RbBaNiO3 (Cmce)

The starting structure is that of KBaFeO3 (Cmce), with Fe replaced by Ni, and K replaced by Rb.

VASP relaxed the atoms and the lattice in PBE+U, with PBE PAW potentials (O, Ni_pv, Rb_sv, Ba_sv_GW), a 520 eV cutoff, Gaussian smearing of 0.05 eV, U = 6.2 eV on Ni d and 4×4×2 k-points along the computed cell's own vectors. r2SCAN was run once at that geometry, with no U, from the same starting spins. The spins are collinear and spin–orbit coupling is left out, so no moment has an orbital part. An atom's moment is the part within a sphere round it, so the atoms' moments needn't add up to the cell's. In a test, such moments on V to Ni lay typically 0.2 to 0.4 μB from measured ordered moments. In a test, a search of spin orders like the one below ended with antiparallel spins for three in four known antiferromagnets, and with parallel ones for seven in eight ferromagnets.

Computing times, on virtual CPUs of a shared Intel Xeon server
Method | k-points | Work | Runs | Total CPU time
PBE+U (VASP) | 4×4×2 | 1 cell of 24 atoms, relaxed | 18 | 16 h
r2SCAN (VASP) | 4×4×2 | 1 cell of 24 atoms, fixed geometry | 1 | 1.7 h
A total includes any relaxation, mostly from another method's geometry, and further runs for band edges, spin states, other properties or references, whose cells and meshes can differ.

The PBE+U formation energy is against the pure elements, each relaxed by the same method but with no U on Ni. It includes the fitted corrections of Wang et al. (2021) that the Materials Project uses: −0.687 eV for each O and −2.541 eV for each Ni. In a test on known compounds, such values lay typically 0.05 eV per atom from measured enthalpies, and over 0.18 in one case of ten. It doesn't show whether the crystal is stable against other compounds.

Net spin moment of the 24-atom cell: PBE+U gives 0.00 μB, r2SCAN gives 0.00 μB
Formation energy: PBE+U gives −1.850 eV/atom
Volume: PBE+U gives 18.37 Å³ per atom

In PBE+U the state given has antiparallel spins that cancel, and a gap at the computed k-points. Its spins started with sizes of 3 μB on Ni. The crystal was first relaxed from a start with parallel spins, and two other patterns of signs were then tried at that geometry. The lower lay 119 meV per atom of Ni below the first state, so it was relaxed in its turn and is the one given. The first had parallel spins, with a net moment of 12.00 μB for this cell. An order that wasn't tried may lie lower. The relaxation kept the symmetry of the atoms and their starting spins. Any distortions of under 0.02 Å were then averaged out.

The crystal is orthorhombic (Cmce). Its 24-atom cell in JSON:
{"lattice_angstrom": [[2.9216, -5.8573, 0.0], [2.9216, 5.8573, 0.0], [0.0, 0.0, 12.8821]], "species": ["O", "O", "O", "O", "O", "O", "O", "O", "O", "O", "O", "O", "Ni", "Ni", "Ni", "Ni", "Rb", "Rb", "Rb", "Rb", "Ba", "Ba", "Ba", "Ba"], "fractional": [[0.4837, 0.0163, 0.25], [0.0163, 0.4837, 0.75], [0.5163, 0.9837, 0.75], [0.9837, 0.5163, 0.25], [0.9242, 0.0758, 0.3788], [0.0758, 0.9242, 0.6212], [0.5758, 0.4242, 0.8788], [0.1783, 0.8217, 0.0515], [0.6783, 0.3217, 0.4485], [0.3217, 0.6783, 0.5515], [0.8217, 0.1783, 0.9485], [0.4242, 0.5758, 0.1212], [0.7257, 0.2743, 0.8358], [0.2257, 0.7743, 0.6642], [0.2743, 0.7257, 0.1642], [0.7743, 0.2257, 0.3358], [0.9558, 0.0442, 0.1447], [0.0442, 0.9558, 0.8553], [0.5442, 0.4558, 0.6447], [0.4558, 0.5442, 0.3553], [0.1474, 0.8526, 0.4177], [0.3526, 0.6474, 0.9177], [0.6474, 0.3526, 0.0823], [0.8526, 0.1474, 0.5823]]}

Spin moments in μB, in the same order of atoms:
PBE+U: 0.00 0.00 0.00 0.00 0.22 −0.22 0.22 −0.23 0.23 −0.23 0.23 −0.22 1.97 −1.97 −1.97 1.97 0.00 0.00 0.00 0.00 0.00 0.00 0.00 0.00
r2SCAN: 0.00 0.00 0.00 0.00 0.26 −0.26 0.26 −0.26 0.26 −0.26 0.26 −0.26 1.77 −1.77 −1.77 1.77 0.00 0.00 0.00 0.00 0.00 0.00 0.00 0.00